Relaxed structures: CoCl2

Sheets with different numbers of (0001) layers were taken from layered CoCl2, stacked as in the bulk. Each sheet stands free in vacuum, and its atoms and in-plane lattice relaxed.

A sheet of CoCl2 (R-3m), 1 layer, spin-polarized, relaxed in LDA (GPAW):
3
Lattice="3.3491 0 0 -1.6745 2.9004 0 0 0 15.6834" pbc="T T F"
Cl 1.675 0.967 6.501
Co 0 0 7.842
Cl 0 1.934 9.182

A sheet of CoCl2 (R-3m), 2 layers, spin-polarized, relaxed in LDA (GPAW):
6
Lattice="3.3516 0 0 -1.6758 2.9026 0 0 0 21.3951" pbc="T T F"
Cl 1.676 0.968 6.529
Co 0 0 7.868
Cl 0 1.935 9.208
Cl 0 0 12.187
Co 0 1.935 13.527
Cl 1.676 0.968 14.866

A sheet of CoCl2 (R-3m), 3 layers, spin-polarized, relaxed in LDA (GPAW):
9
Lattice="3.3514 0 0 -1.6757 2.9024 0 0 0 27.1068" pbc="T T F"
Cl 1.676 0.967 6.55
Co 0 0 7.89
Cl 0 1.935 9.231
Cl 0 0 12.213
Co 0 1.935 13.553
Cl 1.676 0.967 14.894
Cl 0 1.935 17.876
Co 1.676 0.967 19.217
Cl 0 0 20.557
